Relaxed structures: Sc4SiAsS2

In Sc4SiAsS2, one As atom in 4 was replaced by P or Sn. All runs used one cell of 32 atoms, in which the atoms and the lattice relaxed.

P substituting for As in Sc4SiAsS2 (P2/m), 1 in 4, relaxed in r2SCAN:
{"group": "C2/m", "cell": {"a": 13.088, "b": 15.072, "c": 7.587, "beta": 125.15}, "sites": [["As", "2a", 0, 0, 0], ["As", "4g", 0, 0.25, 0], ["P", "2b", 0, 0.5, 0], ["S", "2c", 0, 0, 0.5], ["S", "2d", 0, 0.5, 0.5], ["S", "4h", 0, 0.251, 0.5], ["S", "8j", 0.2497, 0.3752, 0.4996], ["Sc", "4i", 0.2467, 0.5, 0.2442], ["Sc", "4i", 0.249, 0.5, 0.752], ["Sc", "8j", 0.0029, 0.3773, 0.7568], ["Sc", "8j", 0.0031, 0.1252, 0.7518], ["Sc", "8j", 0.2488, 0.2501, 0.7514], ["Si", "8j", 0.2499, 0.375, 0.0002]]}

P substituting for As in Sc4SiAsS2 (P2/m), 1 in 4, relaxed in PBEsol:
{"group": "C2/m", "cell": {"a": 12.916, "b": 14.861, "c": 7.49, "beta": 125.16}, "sites": [["As", "2a", 0, 0, 0], ["As", "4g", 0, 0.25, 0], ["P", "2b", 0, 0.5, 0], ["S", "2c", 0, 0, 0.5], ["S", "2d", 0, 0.5, 0.5], ["S", "4h", 0, 0.2513, 0.5], ["S", "8j", 0.2497, 0.3752, 0.4996], ["Sc", "4i", 0.2475, 0.5, 0.2479], ["Sc", "4i", 0.2481, 0.5, 0.7479], ["Sc", "8j", 0.0012, 0.3774, 0.7533], ["Sc", "8j", 0.0012, 0.1253, 0.7478], ["Sc", "8j", 0.2479, 0.2501, 0.7474], ["Si", "8j", 0.25, 0.1251, 0.9998]]}

P substituting for As in Sc4SiAsS2 (P2/m), 1 in 4, relaxed in r2SCAN+SOC:
{"group": "C2/m", "cell": {"a": 13.088, "b": 15.071, "c": 7.586, "beta": 125.15}, "sites": [["As", "2a", 0, 0, 0], ["As", "4g", 0, 0.25, 0], ["P", "2b", 0, 0.5, 0], ["S", "2c", 0, 0, 0.5], ["S", "2d", 0, 0.5, 0.5], ["S", "4h", 0, 0.251, 0.5], ["S", "8j", 0.2497, 0.3752, 0.4996], ["Sc", "4i", 0.2467, 0.5, 0.2442], ["Sc", "4i", 0.249, 0.5, 0.752], ["Sc", "8j", 0.0029, 0.3773, 0.7568], ["Sc", "8j", 0.0031, 0.1252, 0.7518], ["Sc", "8j", 0.2488, 0.2501, 0.7514], ["Si", "8j", 0.2499, 0.375, 0.0002]]}

Sn substituting for As in Sc4SiAsS2 (P2/m), 1 in 4, relaxed in r2SCAN:
{"group": "C2/m", "cell": {"a": 13.148, "b": 15.169, "c": 7.646, "beta": 125.01}, "sites": [["As", "2a", 0, 0, 0], ["As", "4g", 0, 0.2503, 0], ["S", "2c", 0, 0, 0.5], ["S", "2d", 0, 0.5, 0.5], ["S", "4h", 0, 0.2471, 0.5], ["S", "8j", 0.2477, 0.126, 0.4955], ["Sc", "4i", 0.2406, 0, 0.7382], ["Sc", "4i", 0.2497, 0.5, 0.7534], ["Sc", "8j", 0.0001, 0.3709, 0.7404], ["Sc", "8j", 0.0049, 0.1251, 0.7574], ["Sc", "8j", 0.2495, 0.2494, 0.2447], ["Si", "8j", 0.2487, 0.3756, 0.9997], ["Sn", "2b", 0, 0.5, 0]]}

Sn substituting for As in Sc4SiAsS2 (P2/m), 1 in 4, relaxed in PBEsol:
{"group": "C2/m", "cell": {"a": 12.943, "b": 14.941, "c": 7.552, "beta": 124.86}, "sites": [["As", "2a", 0, 0, 0], ["As", "4g", 0, 0.2507, 0], ["S", "2c", 0, 0, 0.5], ["S", "2d", 0, 0.5, 0.5], ["S", "4h", 0, 0.2464, 0.5], ["S", "8j", 0.2474, 0.126, 0.4953], ["Sc", "4i", 0.2387, 0, 0.7317], ["Sc", "4i", 0.2487, 0.5, 0.7493], ["Sc", "8j", 0.0026, 0.3702, 0.2658], ["Sc", "8j", 0.0036, 0.125, 0.7543], ["Sc", "8j", 0.2496, 0.2508, 0.7515], ["Si", "8j", 0.2475, 0.3761, 0.9995], ["Sn", "2b", 0, 0.5, 0]]}

Sn substituting for As in Sc4SiAsS2 (P2/m), 1 in 4, relaxed in r2SCAN+SOC:
{"group": "C2/m", "cell": {"a": 13.148, "b": 15.17, "c": 7.646, "beta": 125.01}, "sites": [["As", "2a", 0, 0, 0], ["As", "4g", 0, 0.2503, 0], ["S", "2c", 0, 0, 0.5], ["S", "2d", 0, 0.5, 0.5], ["S", "4h", 0, 0.2471, 0.5], ["S", "8j", 0.2477, 0.126, 0.4955], ["Sc", "4i", 0.2406, 0, 0.7382], ["Sc", "4i", 0.2497, 0.5, 0.7534], ["Sc", "8j", 0.0001, 0.3709, 0.7405], ["Sc", "8j", 0.0049, 0.1251, 0.7574], ["Sc", "8j", 0.2495, 0.2493, 0.2446], ["Si", "8j", 0.2487, 0.3756, 0.9997], ["Sn", "2b", 0, 0.5, 0]]}
